Crystal record: PtPdIn4 (P4/mmm)

PtPdIn4 was built from PtPdSn4 (P4/mmm) by replacing Sn by In.

The geometry is from r2SCAN (VASP, 450 eV cutoff) under symmetry constraints. Values from PBEsol (GPAW) and the machine-learned potential PET-OMat-S follow a separate relaxation.

Computing times, on virtual CPUs of a shared Intel Xeon server
Method | k-points | One run
r2SCAN (VASP) | 9×9×6 | not given
PBEsol (GPAW) | 9×9×6 | 3.6 min on 2 CPUs
TM (VASP) | 9×9×6 | not given
PET-OMat-S | n/a | under 1 s on 1 CPU
One run is the wall time to compute the 6-atom cell from scratch, at fixed geometry with those k-points, plus any analysis of its bands, orbitals and charges, which differs between methods.

The density of states is a broadened average over interpolated bands, and can be 20% or more from the value at the Fermi level itself.

{"space_group": "P4/mmm (No. 123)", "abc_angstrom": [4.525, 4.525, 6.43], "angles": [90, 90, 90], "sites": [["Pd", "1a", 0, 0, 0], ["In", "4i", 0, 0.5, 0.2494], ["Pt", "1d", 0.5, 0.5, 0.5]]}

Property | r2SCAN | PBEsol | PET-OMat-S
Formation energy (eV/atom) | −0.537 | −0.453 | −0.454
Volume per atom (Å³) | 21.94 | 21.38 | 22.62
Bulk modulus (GPa) | n/a | n/a | 75
Density of states at E_F (states/eV per atom) | 0.38 | 0.39 | n/a

It has no band gap in r2SCAN.

At 0 K, PET-OMat-S finds no imaginary vibration in a supercell of 48 atoms.